Crystal record: Sn3Se2Te (Immm)

Sn3Se2Te was modelled from Pb3Se2Te (Immm; itself made from PbSe by substitution) by replacing Pb by Sn.

PBE: plane-wave DFT (GPAW), gave the structure
PET-MAD-S 1.6: machine-learned potential, relaxed for itself

Computing times, on virtual CPUs of a shared server
Method | k-points | One run
PBE (GPAW) | 8×8×8 | 3.5 min on 4 CPUs
HSE06 (VASP) | 4×4×4 | not given
PET-MAD-S 1.6 | n/a | under 1 s on 1 CPU
One run is the wall time to compute the 6-atom cell from scratch, at fixed geometry with those k-points, plus any analysis of its bands, orbitals and charges, which differs between methods.

data_Sn3Se2Te
_symmetry_space_group_name_H-M 'Immm'
_symmetry_Int_Tables_number 71
_cell_length_a 4.355
_cell_length_b 6.19
_cell_length_c 13.07
_cell_angle_alpha 90
_cell_angle_beta 90
_cell_angle_gamma 90
loop_
_atom_site_label
_atom_site_fract_x
_atom_site_fract_y
_atom_site_fract_z
Se1 0.5 0 0.1632
Te1 0 0.5 0
Sn1 0 0 0.3235
Sn2 0 0 0

Sn has 4 Se at 3.02 to 3.10 and 2 Te at 3.09 to 3.17 Å.

Formation energy (eV/atom): PBE gives −0.363, PET-MAD-S 1.6 gives −0.359
Volume per atom (Å³): PBE gives 29.36, PET-MAD-S 1.6 gives 29.14
Highest TO phonon at Γ (cm⁻¹): PBE gives 120, PET-MAD-S 1.6 gives 115

It has no band gap in PBE.

The polar vibrations of monochalcogenides of Ge, Sn or Pb are sensitive to the pseudopotential, the basis and, with a narrow gap or none, the k-mesh. Under one functional, two programs can differ on them by tens of cm⁻¹, and even on whether the cell is stable, so a difference between methods needn't come from the functional. At 0 K, PBE finds it unstable, with imaginary vibration at the zone centre (down to 57i cm⁻¹).